Trigonal Ti6NO from first principles

The starting structure is a calculated one, made by putting other elements into a structure from the Materials Project or the Crystallography Open Database and relaxing it with the learned potential PET-OMat.

Our DFT code relaxed the cell in r2SCAN, with our DFT code's soft PAW datasets, plane waves to 500 eV, Gaussian smearing of 0.1 eV. That geometry also served for the hybrid HSE06 (our DFT code). A copy was also relaxed with PBEsol (our DFT code).

Computing times, on virtual CPUs of a shared AMD EPYC server
Method | k-points | One run
r2SCAN (our DFT code) | 7×7×3 | 34 s on 1 CPU
r2SCAN (VASP) | 7×7×3 | not given
PBEsol (our DFT code) | 7×7×3 | 57 s on 1 CPU
r2SCAN+D3(BJ) (our DFT code) | 7×7×3 | 24 s on 1 CPU
HSE06 (our DFT code) | 7×7×3 | 44 s on 8 CPUs
One run is the wall time to compute the 16-atom cell from scratch, at fixed geometry with those k-points, plus any analysis of its bands, orbitals and charges, which differs between methods.

HSE06 tends to make a metal's bands too wide and its moments too large, so a GGA is often nearer to measurement. The density of states is a broadened average over interpolated bands, and can be 20% or more from the value at the Fermi level itself.

The crystal is trigonal (P-31c). Its primitive cell in extended XYZ format, in Å:
16
Lattice="5.1519 0 0 -2.576 4.4617 0 0 0 9.4651" pbc="T T T"
N 0 0 2.366
N 0 0 7.099
O 0 2.974 2.366
O 2.576 1.487 7.099
Ti -0.816 1.475 1.132
Ti 3.392 2.986 8.333
Ti 1.706 3.018 1.132
Ti 0.87 1.444 8.333
Ti -0.89 4.43 1.132
Ti 3.466 0.031 8.333
Ti 0.89 4.43 3.6
Ti 1.686 0.031 5.865
Ti 0.816 1.475 3.6
Ti 1.76 2.986 5.865
Ti -1.706 3.018 3.6
Ti 4.282 1.444 5.865

Method | Formation energy (eV/atom) | Volume per atom (Å³) | Bulk modulus (GPa) | Density of states within 0.4 eV of E_F (states/eV per atom)
r2SCAN | −1.311 | 13.60 | n/a | 0.60
HSE06 | n/a | n/a | n/a | 0.35
PBEsol | −1.274 | 13.29 | 163 | 0.74

It has no band gap in r2SCAN, and the states at the Fermi level are mainly Ti d. It has none in HSE06 either.

At 0 K, PBEsol finds no imaginary vibration at the zone centre.